Relaxed structures from a DFT study of Ge on As's site in As2Se3 (P21/c)

They can include metastable forms and reference structures, such as a clean host or a free molecule. Learned potentials proposed many of the starting structures, and made any amorphous part.

A periodic cell (As23GeSe36, charge -1), relaxed in r2SCAN+rVV10:
60
Lattice="0 9.9959 0 0.1042 0 12.0943 12.9675 0 0.0064" pbc="T T T"
As 12.438 6.747 0.148
As 3.789 6.757 0.155
As 8.14 6.754 0.15
Se 0.103 8.821 1.163
Se 4.463 8.825 1.163
Se 8.792 8.823 1.168
Se 1.963 2.042 1.466
Se 6.214 2.024 1.477
Se 10.563 2.015 1.475
Se 2.271 5.946 1.875
Se 6.616 5.927 1.867
Se 10.934 5.925 1.882
As 6.031 8.058 2.844
As 1.664 8.085 2.854
As 10.351 8.06 2.861
As 0.468 2.918 3.217
As 4.794 3.026 3.197
As 9.178 3.048 3.22
Se 8.475 0.914 4.146
Se 12.99 0.8 4.225
Se 4.209 0.912 4.205
Se 0.281 7.033 4.575
Se 4.625 7.056 4.576
Se 8.934 7.074 4.584
Se 10.728 3.717 4.888
Se 2.031 3.804 4.859
Se 6.357 3.819 4.869
As 2.668 1.762 5.913
As 7.032 1.767 5.901
Ge 11.335 1.577 5.998
As 1.68 8.254 6.183
As 6.033 8.26 6.189
As 10.379 8.255 6.193
Se 2.364 6.192 7.21
Se 6.703 6.201 7.218
Se 11.011 6.157 7.205
Se 4.105 2.998 7.502
Se 8.46 2.977 7.499
Se 12.844 2.989 7.533
Se 0.163 9.055 7.911
Se 4.515 9.086 7.909
Se 8.877 9.088 7.92
As 12.552 6.918 8.899
As 3.917 6.962 8.897
As 8.274 6.961 8.895
As 2.685 2.022 9.227
As 7.044 1.993 9.226
As 11.451 2.007 9.215
Se 6.458 4.101 10.245
Se 2.179 4.134 10.269
Se 10.793 4.097 10.259
Se 2.505 7.967 10.62
Se 6.856 7.963 10.618
Se 11.15 7.957 10.617
Se 4.268 1.204 10.889
Se 8.588 1.204 10.916
Se 12.984 1.227 10.939
As 4.924 3.24 11.952
As 9.28 3.241 11.967
As 0.665 3.269 11.986

A periodic cell (As23GeSe36, charge +1), relaxed in r2SCAN+rVV10 with forces of up to 0.11 eV/Å left:
60
Lattice="0 9.9959 0 0.1042 0 12.0943 12.9675 0 0.0064" pbc="T T T"
As 3.817 6.738 0.139
As 12.489 6.778 0.14
As 8.177 6.83 0.165
Se 0.195 8.825 1.181
Se 4.456 8.789 1.186
Se 8.816 8.885 1.217
Se 1.914 2.072 1.378
Se 6.185 2.048 1.47
Se 10.565 2.078 1.455
Se 10.954 5.968 1.839
Se 2.305 5.905 1.86
Se 6.66 5.946 1.867
As 1.732 8.016 2.873
As 6.02 8.039 2.877
As 10.397 8.084 2.868
As 0.557 3.131 3.091
As 9.131 3.017 3.163
As 4.862 3.05 3.243
Se 12.757 1.001 4.007
Se 4.287 0.906 4.171
Se 0.313 6.984 4.57
Se 4.652 6.992 4.6
Se 8.948 7.125 4.58
Se 9.189 1.031 4.672
Se 10.575 4.223 4.704
Se 2.065 3.77 4.864
Se 6.529 3.805 4.871
Ge 11.321 2.161 5.517
As 2.725 1.684 5.856
As 7.15 1.833 6.034
As 1.724 8.168 6.192
As 6.034 8.233 6.203
As 10.437 8.16 6.233
Se 2.392 6.113 7.231
Se 6.721 6.189 7.244
Se 11.019 6.079 7.275
Se 12.508 2.584 7.523
Se 4.144 2.875 7.469
Se 8.446 3.021 7.686
Se 0.21 8.978 7.912
Se 4.504 9.048 7.915
Se 8.92 9.064 7.926
As 3.938 6.922 8.91
As 12.619 6.87 8.928
As 8.264 6.962 8.936
As 2.741 1.861 9.195
As 11.072 1.78 9.337
As 6.928 1.969 9.328
Se 2.079 3.995 10.107
Se 10.64 3.997 10.209
Se 6.365 4.106 10.271
Se 2.522 7.943 10.617
Se 6.852 7.999 10.633
Se 11.203 7.954 10.602
Se 12.821 1.127 10.903
Se 4.284 1.177 10.93
Se 8.449 1.176 11.029
As 0.565 3.225 11.842
As 4.851 3.265 11.984
As 9.16 3.266 11.992

A periodic cell (As23GeSe36, net moment 1 μB), relaxed in r2SCAN+rVV10 with forces of up to 0.11 eV/Å left:
60
Lattice="0 9.9959 0 0.1042 0 12.0943 12.9675 0 0.0064" pbc="T T T"
As 12.455 6.738 0.149
As 3.804 6.741 0.151
As 8.151 6.756 0.156
Se 0.145 8.796 1.172
Se 4.459 8.803 1.174
Se 8.804 8.818 1.181
Se 1.926 2.042 1.468
Se 6.216 2.019 1.481
Se 10.554 2.052 1.459
Se 2.29 5.92 1.875
Se 6.633 5.932 1.879
Se 10.938 5.931 1.881
As 1.695 8.039 2.868
As 6.027 8.052 2.86
As 10.374 8.067 2.864
As 9.12 3.086 3.148
As 0.462 3.008 3.175
As 4.827 3.035 3.216
Se 12.809 0.871 4.119
Se 4.226 0.907 4.182
Se 8.677 0.956 4.235
Se 0.289 7.017 4.584
Se 4.637 7.026 4.587
Se 8.943 7.117 4.597
Se 10.628 3.95 4.804
Se 2.013 3.781 4.869
Se 6.414 3.796 4.887
Ge 11.316 1.881 5.788
As 2.7 1.735 5.896
As 7.089 1.739 5.915
As 1.697 8.223 6.195
As 6.028 8.24 6.202
As 10.387 8.252 6.223
Se 2.37 6.163 7.22
Se 6.706 6.189 7.237
Se 11.037 6.169 7.229
Se 4.11 2.944 7.498
Se 8.521 2.916 7.527
Se 12.724 2.876 7.556
Se 0.205 9.065 7.928
Se 4.506 9.07 7.916
Se 8.872 9.079 7.944
As 3.924 6.944 8.904
As 12.593 6.937 8.918
As 8.268 6.95 8.918
As 2.713 1.947 9.234
As 7.047 1.946 9.243
As 11.33 1.916 9.278
Se 2.137 4.069 10.222
Se 6.456 4.073 10.224
Se 10.762 4.06 10.236
Se 2.514 7.955 10.624
Se 6.851 7.96 10.632
Se 11.174 7.958 10.626
Se 4.296 1.187 10.909
Se 12.933 1.183 10.943
Se 8.57 1.187 10.955
As 0.622 3.247 11.949
As 4.937 3.242 11.953
As 9.242 3.261 11.956

A periodic cell (As23GeSe36, charge -1), relaxed in r2SCAN+rVV10:
60
Lattice="0 9.9959 0 0.1042 0 12.0943 12.9675 0 0.0064" pbc="T T T"
As 3.808 6.745 0.147
As 12.412 6.74 0.133
As 8.143 6.752 0.15
Se 0.135 8.797 1.159
Se 4.466 8.808 1.171
Se 8.784 8.822 1.176
Se 1.983 2.045 1.471
Se 6.223 2.027 1.47
Se 10.567 2.017 1.464
Se 2.291 5.913 1.862
Se 6.623 5.916 1.869
Se 10.904 5.916 1.865
As 1.679 8.034 2.853
As 6.031 8.041 2.853
As 10.343 8.045 2.859
As 0.565 3.042 3.169
As 4.799 3.023 3.194
As 9.166 3.01 3.19
Se 4.223 0.913 4.214
Se 8.545 0.906 4.205
Se 12.938 0.931 4.186
Se 0.283 7.02 4.579
Se 4.629 7.031 4.581
Se 8.936 7.043 4.585
Se 2.129 3.849 4.83
Se 6.375 3.813 4.867
Se 10.725 3.8 4.857
As 2.693 1.798 5.919
As 7.041 1.773 5.92
As 11.459 1.791 5.955
As 1.685 8.229 6.191
As 6.032 8.239 6.194
As 10.349 8.252 6.196
Se 2.356 6.174 7.23
Se 6.701 6.184 7.229
Se 10.991 6.182 7.228
Se 4.117 2.983 7.525
Se 8.454 2.975 7.529
Se 12.831 2.982 7.527
Se 0.173 9.072 7.902
Se 4.514 9.071 7.908
Se 8.846 9.084 7.922
As 3.92 6.948 8.904
As 8.262 6.952 8.913
As 12.541 6.951 8.915
Ge 11.299 1.824 9.201
As 2.68 1.968 9.241
As 7.026 1.976 9.25
Se 2.138 4.089 10.235
Se 6.427 4.099 10.239
Se 10.807 4.063 10.255
Se 2.515 7.96 10.627
Se 6.844 7.964 10.63
Se 11.143 7.994 10.626
Se 13.011 1.146 10.904
Se 4.272 1.188 10.908
Se 8.545 1.207 10.954
As 0.61 3.178 11.937
As 9.299 3.281 11.936
As 4.914 3.238 11.958

A periodic cell (As23GeSe36, charge +1), relaxed in r2SCAN+rVV10:
60
Lattice="0 9.9959 0 0.1042 0 12.0943 12.9675 0 0.0064" pbc="T T T"
As 3.76 6.736 0.149
As 8.09 6.783 0.124
As 12.437 6.772 0.151
Se 8.751 8.839 1.147
Se 0.115 8.811 1.213
Se 4.385 8.788 1.201
Se 6.244 1.996 1.457
Se 10.575 2.054 1.511
Se 1.93 1.986 1.55
Se 6.591 5.928 1.845
Se 2.237 5.883 1.861
Se 10.891 5.933 1.855
As 10.316 8.054 2.841
As 1.655 7.987 2.889
As 5.968 8.023 2.863
As 4.781 3.036 3.15
As 9.049 3.08 3.135
As 0.494 2.99 3.261
Se 8.455 0.924 4.065
Se 4.255 0.9 4.172
Se 12.784 0.869 4.221
Se 0.239 6.956 4.591
Se 4.582 6.987 4.584
Se 8.92 7.021 4.565
Se 6.326 3.824 4.834
Se 2.063 3.739 4.943
Se 10.579 3.783 4.871
As 11.096 1.638 5.809
As 6.964 1.734 5.808
As 2.779 1.683 5.945
As 1.645 8.18 6.194
As 5.979 8.206 6.187
As 10.356 8.179 6.177
Se 6.676 6.177 7.247
Se 2.314 6.142 7.262
Se 10.968 6.145 7.268
Se 8.442 2.968 7.359
Se 12.538 2.748 7.477
Se 4.194 2.908 7.546
Se 8.798 9.102 7.839
Se 4.465 9.044 7.902
Se 0.148 9.063 7.903
As 3.878 6.935 8.925
As 8.22 7.014 8.913
As 12.551 6.96 8.926
As 7.229 1.909 9.142
As 2.761 1.914 9.257
Ge 11.439 2.347 9.536
Se 6.642 3.974 10.208
Se 2.175 4.039 10.259
Se 9.321 1.229 10.415
Se 10.786 4.418 10.449
Se 2.469 7.965 10.635
Se 6.802 8.023 10.624
Se 11.172 8.026 10.639
Se 4.325 1.149 10.924
Se 12.904 1.213 11.012
As 5.026 3.212 11.892
As 9.314 3.187 11.967
As 0.701 3.257 12.038

A periodic cell (As23GeSe36, atomic moments summing to 0.6 μB), relaxed in r2SCAN+rVV10:
60
Lattice="0 9.9959 0 0.1042 0 12.0943 12.9675 0 0.0064" pbc="T T T"
As 3.761 6.725 0.144
As 8.099 6.769 0.14
As 12.395 6.761 0.136
Se 0.105 8.804 1.186
Se 4.4 8.778 1.192
Se 8.737 8.83 1.171
Se 1.942 2.009 1.469
Se 6.25 1.985 1.45
Se 10.589 2.042 1.493
Se 2.23 5.889 1.853
Se 6.588 5.912 1.855
Se 10.88 5.932 1.862
As 1.643 8 2.867
As 5.979 8.016 2.862
As 10.303 8.054 2.854
As 0.543 3.014 3.188
As 4.821 2.994 3.179
As 9.123 3.025 3.179
Se 8.524 0.89 4.148
Se 4.265 0.868 4.191
Se 12.883 0.902 4.177
Se 0.232 6.983 4.582
Se 4.591 6.989 4.588
Se 8.907 7.027 4.579
Se 2.124 3.782 4.859
Se 6.373 3.796 4.856
Se 10.672 3.789 4.865
As 2.747 1.721 5.909
As 7.037 1.733 5.876
As 11.346 1.725 5.885
As 1.641 8.203 6.183
As 5.99 8.204 6.195
As 10.321 8.223 6.187
Se 2.293 6.156 7.243
Se 6.68 6.165 7.242
Se 10.953 6.175 7.249
Se 12.757 2.928 7.446
Se 4.148 2.927 7.524
Se 8.486 2.946 7.461
Se 4.469 9.043 7.905
Se 0.14 9.074 7.895
Se 8.797 9.097 7.893
As 3.872 6.927 8.906
As 8.228 6.982 8.917
As 12.515 6.969 8.923
As 2.721 1.933 9.242
As 7.156 1.918 9.211
Ge 11.349 2.152 9.336
Se 6.541 4.015 10.23
Se 2.156 4.055 10.236
Se 10.804 4.284 10.354
Se 2.476 7.953 10.625
Se 6.796 7.981 10.628
Se 11.123 8.022 10.633
Se 8.931 1.228 10.753
Se 4.299 1.161 10.91
Se 12.902 1.184 10.941
As 4.977 3.213 11.929
As 0.627 3.224 11.959
As 9.313 3.28 11.981

A periodic cell (As47GeSe72, charge -1), relaxed in r2SCAN+rVV10:
120
Lattice="0.1042 9.9959 12.0943 -0.1042 9.9959 -12.0943 -12.9675 9.9959 -0.0064" pbc="T T T"
Se -2.503 12.012 -10.621
Se -6.447 15.906 -10.238
As -11.369 18.022 -9.255
As -3.898 13.02 -8.881
Se -4.51 10.904 -7.894
Se -0.136 10.912 -7.922
Se -12.766 17.013 -7.521
Se -8.438 17.019 -7.52
Se -6.673 13.801 -7.228
Se -2.315 13.791 -7.234
As -6.011 11.759 -6.169
As -10.355 21.775 -6.183
As -1.611 11.768 -6.141
As -2.723 8.255 -5.903
As -11.369 18.246 -5.92
As -7.04 18.246 -5.916
Se -2.069 6.192 -4.871
Se -10.705 16.191 -4.877
Se -6.382 16.192 -4.873
Se -2.083 16.173 -4.869
Se -8.936 12.978 -4.58
Se -4.612 12.987 -4.575
Se -0.236 12.982 -4.598
Se -8.951 22.975 -4.576
Se -4.23 9.084 -4.173
Se -12.88 19.087 -4.201
Se -8.555 19.088 -4.197
Se -4.232 19.087 -4.198
As -4.827 6.959 -3.198
As -0.498 6.97 -3.198
As -0.521 16.946 -3.189
As -9.138 16.968 -3.201
As -4.807 16.966 -3.197
Ge -1.76 11.845 -2.899
As -10.341 11.971 -2.856
As -10.391 21.967 -2.85
As -6.031 21.966 -2.851
As -6.019 11.979 -2.847
Se -10.934 14.089 -1.867
Se -6.629 14.1 -1.86
Se -2.292 4.087 -1.847
Se -2.265 14.076 -1.846
Se -10.923 24.085 -1.844
Se -6.231 7.967 -1.471
Se -1.901 7.974 -1.468
Se -10.544 17.974 -1.472
Se -6.217 17.975 -1.47
Se -1.909 17.991 -1.47
Se -0.129 1.195 -1.179
Se -0.053 11.14 -1.198
Se -8.774 11.191 -1.186
Se -4.488 11.212 -1.158
Se -8.787 21.178 -1.192
Se -4.457 21.183 -1.179
As -3.757 13.288 -0.163
As -12.471 23.168 -0.157
As -3.803 3.238 -0.123
As -12.437 13.241 -0.139
As -8.117 13.241 -0.131
As -8.148 23.226 -0.14
As -4.83 6.748 0.132
As -0.502 6.756 0.136
As -9.145 16.747 0.13
As -4.816 16.749 0.134
As -0.534 16.726 0.123
As -9.159 26.732 0.13
Se -8.505 8.798 1.169
Se -4.174 8.805 1.167
Se -12.802 18.803 1.171
Se -8.498 18.801 1.177
Se -4.179 18.807 1.185
Se -12.838 28.778 1.164
Se -11.029 12.01 1.44
Se -6.716 12.006 1.456
Se -2.388 12.002 1.454
Se -11.021 22.012 1.491
Se -6.739 22.01 1.468
Se -10.675 25.897 1.848
Se -2.017 5.912 1.856
Se -10.653 15.895 1.85
Se -6.335 15.904 1.852
Se -2.042 15.905 1.857
As -6.933 8.032 2.845
As -2.606 8.033 2.846
As -6.927 18.021 2.848
As -11.258 18.01 2.853
As -2.608 18.028 2.858
As -12.419 13.026 3.181
As -8.13 13.008 3.187
As -3.797 13.001 3.168
As -12.438 23.014 3.183
As -8.143 23.013 3.196
Se -8.713 10.902 4.201
Se -4.394 10.898 4.193
Se -0.065 10.907 4.204
Se -8.72 20.896 4.201
Se -4.011 7.023 4.572
Se -12.665 17 4.577
Se -8.329 17.01 4.577
Se -4.014 17.02 4.585
Se -10.819 13.823 4.812
Se -6.555 13.801 4.854
Se -2.248 13.794 4.862
Se -10.886 23.799 4.878
As -1.588 11.749 5.912
As -5.914 11.753 5.907
As -10.234 21.746 5.917
As -2.611 8.239 6.18
As -11.268 18.225 6.179
As -6.936 18.237 6.183
Se -10.622 16.169 7.224
Se -6.292 16.178 7.223
Se -4.519 12.98 7.516
Se -0.196 12.979 7.52
Se -12.783 19.065 7.9
Se -8.456 19.072 7.902
As -9.05 16.949 8.892
As -1.599 11.968 9.246
Se -6.511 14.084 10.244
Se -10.451 17.962 10.62

A periodic cell (As47GeSe72, charge +1), relaxed in r2SCAN+rVV10:
120
Lattice="0.1042 9.9959 12.0943 -0.1042 9.9959 -12.0943 -12.9675 9.9959 -0.0064" pbc="T T T"
Se -2.524 12.068 -10.68
Se -6.429 15.94 -10.286
As -11.347 18.023 -9.259
As -3.983 13.065 -8.999
Se -4.569 10.916 -8.045
Se -0.259 10.893 -7.915
Se -12.758 16.999 -7.542
Se -8.425 17.021 -7.545
Se -6.7 13.838 -7.292
Se -2.452 13.796 -7.262
As -6.073 11.749 -6.319
As -1.927 11.662 -6.309
As -10.326 21.724 -6.203
As -2.678 8.213 -5.964
As -11.374 18.235 -5.934
As -7.042 18.246 -5.932
Se -2.081 6.18 -4.869
Se -10.708 16.189 -4.885
Se -6.374 16.201 -4.888
Se -2.058 16.209 -4.879
Se -4.612 12.994 -4.757
Se -0.55 12.827 -4.622
Se -8.861 12.951 -4.583
Se -8.951 22.977 -4.606
Se -4.24 9.114 -4.291
Se -12.894 19.08 -4.218
Se -8.556 19.092 -4.209
Se -4.232 19.117 -4.226
As -4.816 7.023 -3.222
As -0.476 6.959 -3.22
As -9.14 16.97 -3.217
As -4.808 17.002 -3.221
As -0.488 17.015 -3.21
As -5.827 11.95 -2.965
As -10.3 11.962 -2.864
As -10.352 21.967 -2.881
As -6.035 21.978 -2.886
Ge -1.645 12.386 -2.56
Se -2.268 4.113 -1.903
Se -6.388 13.994 -1.863
Se -10.863 14.087 -1.867
Se -10.949 24.089 -1.879
Se -3.722 11.219 -1.698
Se -2.321 14.436 -1.607
Se -1.879 7.973 -1.493
Se -6.218 8.062 -1.507
Se -10.554 17.973 -1.493
Se -6.229 17.986 -1.495
Se -1.873 18.07 -1.492
Se -0.108 1.222 -1.188
Se -8.714 11.169 -1.217
Se -8.79 21.2 -1.207
Se -4.462 21.218 -1.214
Se -0.162 11.226 -1.113
As -3.804 3.29 -0.201
As -8.024 13.202 -0.189
As -12.415 13.271 -0.161
As -8.128 23.266 -0.187
As -3.723 13.127 -0.076
As -12.367 23.263 -0.076
As -4.83 6.813 0.084
As -0.504 6.753 0.125
As -9.159 16.743 0.107
As -4.828 16.771 0.106
As -0.484 16.816 0.103
As -9.149 26.762 0.108
Se -4.177 8.869 1.122
Se -8.512 8.818 1.163
Se -12.808 18.799 1.161
Se -8.507 18.794 1.153
Se -4.172 18.816 1.15
Se -12.801 28.843 1.174
Se -6.743 22.038 1.417
Se -11.061 12.046 1.481
Se -6.697 11.974 1.457
Se -2.319 12.001 1.528
Se -10.982 22.004 1.485
Se -2.053 5.949 1.836
Se -10.669 15.896 1.831
Se -6.334 15.907 1.822
Se -1.998 15.93 1.814
Se -10.667 25.903 1.821
As -6.925 8.05 2.824
As -2.608 8.084 2.812
As -11.242 18.014 2.834
As -6.935 18.021 2.823
As -2.592 18.038 2.815
As -8.167 23.049 3.13
As -12.506 13.023 3.194
As -8.105 13.026 3.165
As -3.792 13.035 3.213
As -12.4 23.027 3.21
Se -8.697 20.917 4.147
Se -8.713 10.911 4.163
Se -4.382 10.911 4.19
Se -0.031 10.907 4.195
Se -4.014 7.053 4.535
Se -8.339 16.998 4.544
Se -3.99 17.009 4.539
Se -12.664 17.011 4.551
Se -6.545 13.804 4.836
Se -10.94 13.775 4.881
Se -2.214 13.814 4.861
Se -10.834 23.802 4.877
As -5.903 11.754 5.902
As -1.554 11.759 5.906
As -10.179 21.742 5.906
As -11.256 18.231 6.145
As -6.948 18.237 6.136
As -2.619 8.257 6.153
Se -10.609 16.186 7.208
Se -6.269 16.205 7.202
Se -4.509 12.986 7.492
Se -0.16 12.982 7.505
Se -12.761 19.112 7.856
Se -8.455 19.087 7.856
As -9.033 16.974 8.872
As -1.575 11.977 9.226
Se -6.518 14.111 10.185
Se -10.432 17.997 10.596

A periodic cell (As47GeSe72, atomic moments summing to 0.6 μB), relaxed in r2SCAN+rVV10:
120
Lattice="0.1042 9.9959 12.0943 -0.1042 9.9959 -12.0943 -12.9675 9.9959 -0.0064" pbc="T T T"
Se -2.501 12.032 -10.652
Se -6.452 15.912 -10.253
As -11.368 18.025 -9.254
As -3.923 13.033 -8.935
Se -4.513 10.9 -7.96
Se -0.166 10.909 -7.925
Se -12.775 17.014 -7.527
Se -8.445 17.012 -7.525
Se -6.657 13.819 -7.251
Se -2.357 13.802 -7.258
As -1.714 11.739 -6.221
As -6.004 11.754 -6.232
As -10.322 21.748 -6.201
As -2.714 8.25 -5.932
As -7.05 18.242 -5.925
As -11.382 18.252 -5.928
Se -2.087 6.203 -4.864
Se -10.733 16.201 -4.876
Se -6.392 16.196 -4.871
Se -2.08 16.205 -4.872
Se -8.896 12.971 -4.588
Se -4.57 12.974 -4.647
Se -0.323 12.957 -4.645
Se -8.942 22.976 -4.589
Se -4.244 9.097 -4.216
Se -12.896 19.093 -4.206
Se -8.559 19.09 -4.202
Se -4.246 19.108 -4.209
As -4.833 6.988 -3.199
As -0.506 6.981 -3.199
As -9.157 16.974 -3.209
As -4.817 16.988 -3.206
As -0.513 16.993 -3.199
As -10.31 11.971 -2.863
As -5.905 11.95 -2.889
As -10.354 21.969 -2.861
As -6.022 21.976 -2.863
Ge -1.718 12.177 -2.761
Se -2.276 4.106 -1.872
Se -6.506 14.049 -1.863
Se -10.891 14.094 -1.872
Se -10.935 24.083 -1.858
Se -2.285 14.298 -1.745
Se -6.242 8.002 -1.477
Se -1.911 7.984 -1.47
Se -10.558 17.981 -1.478
Se -6.233 17.982 -1.477
Se -1.9 18.042 -1.477
Se -4.153 11.223 -1.34
Se -0.107 1.205 -1.185
Se -8.736 11.184 -1.201
Se -0.165 11.201 -1.164
Se -8.772 21.19 -1.197
Se -4.445 21.2 -1.198
As -3.793 3.262 -0.156
As -8.063 13.228 -0.162
As -12.417 13.258 -0.157
As -8.128 23.245 -0.152
As -3.749 13.264 -0.106
As -12.437 23.227 -0.123
As -4.843 6.774 0.119
As -0.519 6.762 0.135
As -9.159 16.75 0.119
As -4.828 16.762 0.122
As -0.519 16.774 0.112
As -9.166 26.747 0.124
Se -8.521 8.808 1.172
Se -4.196 8.831 1.161
Se -12.822 18.809 1.17
Se -8.511 18.8 1.17
Se -4.191 18.816 1.173
Se -12.832 28.814 1.173
Se -11.028 12.028 1.446
Se -6.687 11.99 1.445
Se -6.727 22.017 1.445
Se -2.355 12.031 1.489
Se -11.018 22.013 1.473
Se -2.042 5.925 1.85
Se -10.671 15.902 1.839
Se -6.342 15.908 1.838
Se -2.025 15.922 1.84
Se -10.684 25.901 1.841
As -6.943 8.031 2.839
As -2.625 8.05 2.835
As -11.262 18.018 2.841
As -6.939 18.022 2.839
As -2.614 18.037 2.839
As -12.439 13.029 3.174
As -8.099 13.013 3.169
As -3.784 13.029 3.206
As -12.42 23.025 3.198
As -8.127 23.026 3.176
Se -8.694 10.902 4.177
Se -4.379 10.906 4.19
Se -0.052 10.912 4.197
Se -8.695 20.904 4.179
Se -4.025 7.034 4.564
Se -12.672 17.01 4.566
Se -8.342 17.008 4.566
Se -4.013 17.019 4.569
Se -10.853 13.802 4.835
Se -6.544 13.803 4.847
Se -2.219 13.815 4.874
Se -10.848 23.805 4.869
As -5.894 11.755 5.907
As -1.566 11.758 5.915
As -10.201 21.748 5.908
As -2.63 8.258 6.167
As -11.27 18.234 6.163
As -6.95 18.241 6.164
Se -10.627 16.184 7.219
Se -6.289 16.196 7.217
Se -4.506 12.989 7.507
Se -0.169 12.987 7.512
Se -12.778 19.1 7.878
Se -8.464 19.082 7.884
As -9.051 16.965 8.885
As -1.574 11.981 9.24
Se -6.508 14.098 10.224
Se -10.449 17.984 10.613

A periodic cell (As23GeSe36, charge +1), relaxed in HSE06:
60
Lattice="0 9.9959 0 0.1042 0 12.0943 12.9675 0 0.0064" pbc="T T T"
As 8.089 6.796 0.129
As 3.76 6.743 0.154
As 12.435 6.778 0.157
Se 0.112 8.803 1.215
Se 4.384 8.784 1.199
Se 8.743 8.834 1.153
Se 6.221 2.019 1.473
Se 10.575 2.062 1.529
Se 1.913 2.012 1.558
Se 2.234 5.912 1.848
Se 6.585 5.96 1.833
Se 10.879 5.966 1.84
As 10.308 8.068 2.831
As 1.658 7.997 2.877
As 5.965 8.038 2.852
As 9.065 3.078 3.149
As 4.786 3.039 3.163
As 0.498 3.008 3.268
Se 8.46 0.946 4.074
Se 4.249 0.928 4.18
Se 12.797 0.909 4.237
Se 0.263 6.989 4.585
Se 4.604 7.008 4.574
Se 8.936 7.047 4.557
Se 6.335 3.813 4.829
Se 2.069 3.741 4.932
Se 10.591 3.77 4.869
As 11.099 1.639 5.801
As 6.965 1.736 5.798
As 2.765 1.696 5.931
As 1.657 8.173 6.197
As 5.976 8.201 6.191
As 10.351 8.185 6.177
Se 6.67 6.185 7.245
Se 2.312 6.146 7.258
Se 10.96 6.161 7.262
Se 8.416 2.95 7.353
Se 12.493 2.717 7.494
Se 4.163 2.881 7.545
Se 8.793 9.07 7.831
Se 0.152 9.031 7.891
Se 4.457 9.019 7.892
As 3.872 6.927 8.91
As 12.543 6.95 8.912
As 8.214 7.002 8.902
As 7.25 1.894 9.144
As 2.766 1.904 9.27
Ge 11.425 2.361 9.57
Se 6.664 3.929 10.223
Se 2.177 4.008 10.276
Se 9.342 1.239 10.411
Se 10.776 4.428 10.487
Se 2.486 7.935 10.627
Se 6.815 7.996 10.616
Se 11.187 8.001 10.631
Se 4.341 1.147 10.911
Se 12.892 1.211 11.023
As 5.032 3.193 11.886
As 0.695 3.243 12.035
As 9.332 3.162 11.969

A periodic cell (As23GeSe36, charge -1), relaxed in HSE06:
60
Lattice="0 9.9959 0 0.1042 0 12.0943 12.9675 0 0.0064" pbc="T T T"
As 12.415 6.745 0.143
As 3.8 6.754 0.157
As 8.136 6.757 0.153
Se 0.126 8.786 1.171
Se 4.459 8.801 1.176
Se 8.776 8.809 1.179
Se 10.549 2.04 1.473
Se 1.96 2.063 1.476
Se 6.205 2.05 1.475
Se 2.28 5.939 1.856
Se 6.612 5.952 1.86
Se 10.897 5.956 1.859
As 1.676 8.043 2.845
As 6.022 8.056 2.848
As 10.336 8.063 2.857
As 4.807 3.032 3.202
As 9.171 3.024 3.2
As 0.564 3.06 3.172
Se 4.237 0.939 4.217
Se 8.552 0.939 4.213
Se 12.952 0.968 4.187
Se 0.302 7.046 4.577
Se 4.648 7.058 4.58
Se 8.953 7.067 4.583
Se 2.125 3.837 4.832
Se 6.381 3.805 4.861
Se 10.73 3.793 4.854
As 2.706 1.804 5.908
As 7.043 1.779 5.912
As 11.456 1.789 5.932
As 1.686 8.228 6.198
As 6.031 8.233 6.208
As 10.342 8.241 6.212
Se 2.346 6.183 7.23
Se 6.692 6.184 7.226
Se 10.985 6.179 7.224
Se 4.099 2.957 7.533
Se 8.435 2.951 7.532
Se 12.816 2.963 7.5
Se 0.169 9.04 7.897
Se 4.506 9.044 7.904
Se 8.835 9.06 7.921
As 3.914 6.937 8.891
As 8.253 6.946 8.895
As 12.53 6.938 8.902
Ge 11.327 1.819 9.206
As 2.683 1.961 9.25
As 7.039 1.968 9.26
Se 6.438 4.069 10.248
Se 10.808 4.028 10.271
Se 2.148 4.062 10.25
Se 2.533 7.934 10.617
Se 6.858 7.934 10.619
Se 11.162 7.963 10.623
Se 13.024 1.14 10.918
Se 4.276 1.196 10.905
Se 8.566 1.224 10.949
As 0.611 3.173 11.929
As 4.921 3.231 11.948
As 9.296 3.281 11.942

A periodic cell (As23GeSe36, net moment 1 μB), relaxed in HSE06:
60
Lattice="0 9.9959 0 0.1042 0 12.0943 12.9675 0 0.0064" pbc="T T T"
As 3.78 6.747 0.159
As 8.107 6.762 0.153
As 12.422 6.757 0.155
Se 0.117 8.789 1.197
Se 4.422 8.79 1.193
Se 8.757 8.806 1.179
Se 1.926 2.049 1.482
Se 6.227 2.034 1.461
Se 10.573 2.059 1.492
Se 2.253 5.927 1.856
Se 6.587 5.945 1.857
Se 10.895 5.951 1.86
As 1.67 8.023 2.865
As 5.992 8.04 2.857
As 10.315 8.053 2.856
As 0.538 3.039 3.201
As 4.827 3.026 3.192
As 9.139 3.043 3.183
Se 4.268 0.92 4.196
Se 8.529 0.935 4.157
Se 12.897 0.935 4.181
Se 0.286 7.022 4.588
Se 4.621 7.034 4.587
Se 8.94 7.042 4.583
Se 2.114 3.785 4.866
Se 6.386 3.797 4.856
Se 10.682 3.773 4.868
As 2.747 1.739 5.902
As 7.037 1.749 5.877
As 11.338 1.712 5.865
As 1.668 8.21 6.206
As 6.007 8.215 6.206
As 10.336 8.211 6.202
Se 2.328 6.171 7.244
Se 6.674 6.178 7.241
Se 10.972 6.171 7.25
Se 4.125 2.916 7.532
Se 8.464 2.926 7.477
Se 12.727 2.868 7.458
Se 0.153 9.043 7.902
Se 4.489 9.033 7.907
Se 8.811 9.055 7.894
As 3.892 6.934 8.904
As 12.534 6.948 8.913
As 8.229 6.957 8.907
As 7.144 1.923 9.23
As 2.728 1.931 9.257
Ge 11.374 2.124 9.367
Se 2.149 4.033 10.247
Se 6.544 4.009 10.24
Se 10.799 4.246 10.357
Se 2.511 7.936 10.628
Se 6.832 7.946 10.627
Se 11.164 7.973 10.634
Se 8.899 1.225 10.767
Se 4.305 1.178 10.913
Se 12.918 1.161 10.96
As 4.975 3.221 11.921
As 0.623 3.21 11.952
As 9.31 3.266 11.971
